Pd2Au3Sn2 (C2/m)

The starting structure is a calculated one from the Alexandria database (agm005559517).

Method
r2SCAN: meta-GGA DFT (our DFT code), gave the structure
PBEsol: plane-wave DFT (our DFT code), relaxed for itself
PET-OMat-S: machine-learned potential, relaxed for itself

Computing times, on virtual CPUs of a shared AMD EPYC server
Method | k-points | One run
r2SCAN (our DFT code) | 11×11×5 | 2.5 min on 1 CPU
r2SCAN (VASP) | 11×11×5 | not given
PBEsol (our DFT code) | 11×11×5 | 88 s on 1 CPU
r2SCAN+SOC (our DFT code) | 11×11×5 | 1.9 min on 4 CPUs
HSE06 (our DFT code) | 10×10×5 | 66 s on 12 CPUs
PET-OMat-S | n/a | under 1 s on 1 CPU
One run is the wall time to compute the 7-atom cell from scratch, at fixed geometry with those k-points, plus any analysis of its bands, orbitals and charges, which differs between methods.

The density of states is a broadened average over interpolated bands, and can be 20% or more from the value at the Fermi level itself.

Properties
Formation energy (eV/atom): r2SCAN gives −0.228, PBEsol gives −0.279, PET-OMat-S gives −0.264
Volume per atom (Å³): r2SCAN gives 18.33, PBEsol gives 17.79, PET-OMat-S gives 18.67
Bulk modulus (GPa): PBEsol gives 132, PET-OMat-S gives 99
Density of states at E_F (states/eV per atom): r2SCAN gives 0.27, PBEsol gives 0.28
Highest phonon at Γ (cm⁻¹): PBEsol gives 186, PET-OMat-S gives 159

It has no band gap in r2SCAN. It has none in HSE06 either.

Stability
At 0 K, PBEsol finds no imaginary vibration at the zone centre, though PET-OMat-S finds a vibration that is very soft or unstable.

Structure
The crystal is monoclinic (C2/m). Its primitive cell in extended XYZ format, in Å:
7
Lattice="4.6289 -1.774 -0.0495 4.6289 1.774 -0.0495 -0.4084 0 7.8154" pbc="T T T"
Pd 1.108 0 4.525
Pd 7.742 0 3.191
Sn 3.682 0 5.325
Sn 5.168 0 2.391
Au 0 0 0
Au 2.629 0 1.061
Au 6.221 0 6.655